Computed properties of Rh4Cu2In2BC (I4/mmm)

Rh4Cu2In2BC was built from Rh2NiInB (P4/mmm) by replacing 50% of the B by C in an ordered pattern, then replacing Ni by Cu.

r2SCAN: meta-GGA DFT (our DFT code), gave the structure
HSE06: hybrid DFT (our DFT code), at the r2SCAN geometry
PBEsol: plane-wave DFT (our DFT code), relaxed for itself
PET-OMat-S: machine-learned potential, relaxed for itself

Computing times, on virtual CPUs of a shared AMD EPYC server
Method | k-points | One run
r2SCAN (our DFT code) | 7×7×7 | 61 s on 1 CPU
r2SCAN (VASP) | 7×7×7 | not given
PBEsol (our DFT code) | 7×7×7 | 41 s on 1 CPU
rMGGAC (VASP) | 7×7×7 | not given
SCAN (VASP) | 7×7×7 | not given
HSE06 (our DFT code) | 7×7×7 | 57 s on 8 CPUs
PET-OMat-S | n/a | 1.1 s on 1 CPU
One run is the wall time to compute the 10-atom cell from scratch, at fixed geometry with those k-points, plus any analysis of its bands, orbitals and charges, which differs between methods.

The formation energy's elemental references include diamond-cubic C. HSE06 tends to make a metal's bands too wide and its moments too large, so a GGA is often nearer to measurement. The density of states is a broadened average over interpolated bands, and can be 20% or more from the value at the Fermi level itself.

The crystal is tetragonal (I4/mmm). Its primitive cell in fractional coordinates:
a, b, c = 5.727, 5.727, 5.727 Å; α, β, γ = 90.96°, 60.56°, 60.56°
C 0 0.25 0.25
B 0 0.75 0.75
Cu 0 0.0039 0.0039
Cu 0 0.4961 0.4961
Rh 0 0.4979 0.0021
Rh 0 0.0021 0.4979
Rh 0.4959 0.0021 0.0021
Rh 0.5041 0.4979 0.4979
In 0.5 0 0.5
In 0.5 0.5 0

Property | r2SCAN | HSE06 | PBEsol | PET-OMat-S
Formation energy (eV/atom) | −0.185 | n/a | −0.150 | −0.135
Volume per atom (Å³) | 13.39 | n/a | 13.19 | 13.69
Bulk modulus (GPa) | n/a | n/a | 203 | 173
Density of states at E_F (states/eV per atom) | 0.31 | 0.21 | 0.33 | n/a
Highest phonon at Γ (cm⁻¹) | n/a | n/a | 725 | 683

It has no band gap in r2SCAN, and the states at the Fermi level are mainly Rh d. It has none in HSE06 either.

At 0 K, PBEsol finds no imaginary vibration at the zone centre, though PET-OMat-S finds it unstable, with imaginary vibration in a supercell of 80 atoms (down to 35i cm⁻¹).